Magnetic moments of LiVP2O7 (P21)

The starting structure is Materials Project mp-18911.

Method
VASP relaxed the atoms and the lattice in PBE+U, with PBE PAW potentials (Li_sv, O, P, V_pv), a 520 eV cutoff, Gaussian smearing of 0.05 eV, U = 3.25 eV on V d and 5×3×4 k-points along the computed cell's own vectors. r2SCAN was run once at that geometry, with no U, from the same starting spins. The spins are collinear and spin–orbit coupling is left out, so no moment has an orbital part. An atom's moment is the part within a sphere round it, so the atoms' moments needn't add up to the cell's. In a test, such moments on V to Ni lay typically 0.2 to 0.4 μB from measured ordered moments. In a test, a search of spin orders like the one below ended with antiparallel spins for three in four known antiferromagnets, and with parallel ones for seven in eight ferromagnets.

Computing times, on virtual CPUs of a shared server
Method | k-points | Work | Runs | Total CPU time
PBE+U (VASP) | 5×3×4 | 1 cell of 22 atoms, relaxed | 3 | 1.7 h
r2SCAN (VASP) | 5×3×4 | 1 cell of 22 atoms, fixed geometry | 1 | 42 min
A total includes any relaxation, mostly from another method's geometry, and further runs for band edges, spin states, other properties or references, whose cells and meshes can differ.

The PBE+U formation energy is against the pure elements, each relaxed by the same method but with no U on V. It includes the fitted corrections of Wang et al. (2021) that the Materials Project uses: −0.687 eV for each O and −1.700 eV for each V. In a test on known compounds, such values lay typically 0.05 eV per atom from measured enthalpies, and over 0.18 in one case of ten. It doesn't show whether the crystal is stable against other compounds.

Structure
The crystal is monoclinic (P21). Its 22-atom cell in fractional coordinates:
a, b, c = 4.899, 8.303, 7.044 Å; α, β, γ = 90°, 108.3°, 90°
Li 0.327 0.6449 0.8365
Li 0.673 0.1449 0.1635
O 0.6886 0.963 0.9864
O 0.9089 0.3461 0.7417
O 0.9076 0.0646 0.5851
O 0.0924 0.5646 0.4149
O 0.3114 0.463 0.0136
O 0.0911 0.8461 0.2583
O 0.8937 0.3246 0.0979
O 0.1063 0.8246 0.9021
O 0.5407 0.6727 0.3513
O 0.3603 0.7985 0.6177
O 0.7454 0.6591 0.009
O 0.2546 0.1591 0.991
O 0.6397 0.2985 0.3823
O 0.4593 0.1727 0.6487
P 0.0995 0.3214 0.9725
P 0.9005 0.8214 0.0275
P 0.2796 0.7131 0.4157
P 0.7204 0.2131 0.5843
V 0.2887 0 0.7727
V 0.7113 0.5 0.2273

Spin moments in μB, in the same order of atoms:
PBE+U: 0.00 0.00 −0.01 0.00 0.00 0.00 −0.01 0.00 −0.01 −0.01 −0.01 0.00 0.00 0.00 0.00 −0.01 0.01 0.01 0.01 0.01 1.90 1.90
r2SCAN: 0.00 0.00 −0.01 0.00 −0.01 −0.01 −0.01 0.00 −0.01 −0.01 −0.01 0.01 0.00 0.00 0.01 −0.01 0.01 0.01 0.01 0.01 1.87 1.87

Results
Net spin moment of the 22-atom cell: PBE+U gives 4.00 μB, r2SCAN gives 4.00 μB
Formation energy: PBE+U gives −2.746 eV/atom
Volume: PBE+U gives 12.36 Å³ per atom

In PBE+U the state given has parallel spins, and a gap at the computed k-points. Its spins started with sizes of 3 μB on V. The crystal was first relaxed from a start with parallel spins, and one other pattern of signs was then tried at that geometry. The first state is the one given. The other had antiparallel spins that cancel, and lay within 1 meV per atom of V of it, above or below. So small a difference leaves the true order open. The relaxation kept the symmetry of the atoms and their starting spins. Any distortions of under 0.02 Å were then averaged out.